Relaxed structures: Nb5W4

Biaxial strain was applied to Nb5W4 in the (001) plane. Positive strain is tensile. The atoms and the rest of the lattice relaxed, so that the only stress is the imposed one.

Nb5W4 (I4/mmm), relaxed in PBEsol (Quantum ESPRESSO):
{"group": "I4/mmm", "cell": {"a": 9.652, "c": 3.199}, "sites": [["Nb", "2a", 0, 0, 0], ["Nb", "8i", 0, 0.329, 0], ["W", "8h", 0.1684, 0.1684, 0.5]]}

Nb5W4 (I4/mmm), relaxed in OFR2 (VASP):
{"group": "I4/mmm", "cell": {"a": 9.679, "c": 3.208}, "sites": [["Nb", "2a", 0, 0, 0], ["Nb", "8i", 0, 0.3286, 0], ["W", "8h", 0.1686, 0.1686, 0.5]]}

Nb5W4 (I4/mmm), -0.5% biaxial strain in the (001) plane, relaxed in r2SCAN (VASP):
{"group": "I4/mmm", "cell": {"a": 9.681, "c": 3.24}, "sites": [["Nb", "2a", 0, 0, 0], ["Nb", "8i", 0, 0.3285, 0], ["W", "8h", 0.1687, 0.1687, 0.5]]}

Nb5W4 (I4/mmm), -0.5% biaxial strain in the (001) plane, relaxed in PBEsol (Quantum ESPRESSO):
{"group": "I4/mmm", "cell": {"a": 9.603, "c": 3.213}, "sites": [["Nb", "2a", 0, 0, 0], ["Nb", "8i", 0, 0.3292, 0], ["W", "8h", 0.1684, 0.1684, 0.5]]}

Nb5W4 (I4/mmm), -0.5% biaxial strain in the (001) plane, relaxed in OFR2 (VASP):
{"group": "I4/mmm", "cell": {"a": 9.632, "c": 3.222}, "sites": [["Nb", "2a", 0, 0, 0], ["Nb", "8i", 0, 0.3288, 0], ["W", "8h", 0.1685, 0.1685, 0.5]]}

Nb5W4 (I4/mmm), -1% biaxial strain in the (001) plane, relaxed in r2SCAN (VASP):
{"group": "I4/mmm", "cell": {"a": 9.633, "c": 3.257}, "sites": [["Nb", "2a", 0, 0, 0], ["Nb", "8i", 0, 0.3287, 0], ["W", "8h", 0.1686, 0.1686, 0.5]]}

Nb5W4 (I4/mmm), -1% biaxial strain in the (001) plane, relaxed in PBEsol (Quantum ESPRESSO):
{"group": "I4/mmm", "cell": {"a": 9.555, "c": 3.229}, "sites": [["Nb", "2a", 0, 0, 0], ["Nb", "8i", 0, 0.3294, 0], ["W", "8h", 0.1683, 0.1683, 0.5]]}

Nb5W4 (I4/mmm), -1% biaxial strain in the (001) plane, relaxed in OFR2 (VASP):
{"group": "I4/mmm", "cell": {"a": 9.583, "c": 3.239}, "sites": [["Nb", "2a", 0, 0, 0], ["Nb", "8i", 0, 0.329, 0], ["W", "8h", 0.1685, 0.1685, 0.5]]}

Nb5W4 (I4/mmm), -1.5% biaxial strain in the (001) plane, relaxed in r2SCAN (VASP):
{"group": "I4/mmm", "cell": {"a": 9.584, "c": 3.275}, "sites": [["Nb", "2a", 0, 0, 0], ["Nb", "8i", 0, 0.3289, 0], ["W", "8h", 0.1686, 0.1686, 0.5]]}

Nb5W4 (I4/mmm), -1.5% biaxial strain in the (001) plane, relaxed in PBEsol (Quantum ESPRESSO):
{"group": "I4/mmm", "cell": {"a": 9.507, "c": 3.246}, "sites": [["Nb", "2a", 0, 0, 0], ["Nb", "8i", 0, 0.3296, 0], ["W", "8h", 0.1682, 0.1682, 0.5]]}

Nb5W4 (I4/mmm), -1.5% biaxial strain in the (001) plane, relaxed in OFR2 (VASP):
{"group": "I4/mmm", "cell": {"a": 9.535, "c": 3.257}, "sites": [["Nb", "2a", 0, 0, 0], ["Nb", "8i", 0, 0.3292, 0], ["W", "8h", 0.1684, 0.1684, 0.5]]}

Nb5W4 (I4/mmm), -1.5% biaxial strain in the (001) plane, other dimensions held, relaxed in r2SCAN (VASP):
{"group": "I4/mmm", "cell": {"a": 9.584, "c": 3.225}, "sites": [["Nb", "2a", 0, 0, 0], ["Nb", "8i", 0, 0.3291, 0], ["W", "8h", 0.1685, 0.1685, 0.5]]}

Nb5W4 (I4/mmm), -1.5% biaxial strain in the (001) plane, other dimensions held, relaxed in PBEsol (Quantum ESPRESSO):
{"group": "I4/mmm", "cell": {"a": 9.507, "c": 3.199}, "sites": [["Nb", "2a", 0, 0, 0], ["Nb", "8i", 0, 0.3298, 0], ["W", "8h", 0.1682, 0.1682, 0.5]]}

Nb5W4 (I4/mmm), -1.5% biaxial strain in the (001) plane, other dimensions held, relaxed in OFR2 (VASP):
{"group": "I4/mmm", "cell": {"a": 9.535, "c": 3.207}, "sites": [["Nb", "2a", 0, 0, 0], ["Nb", "8i", 0, 0.3294, 0], ["W", "8h", 0.1683, 0.1683, 0.5]]}
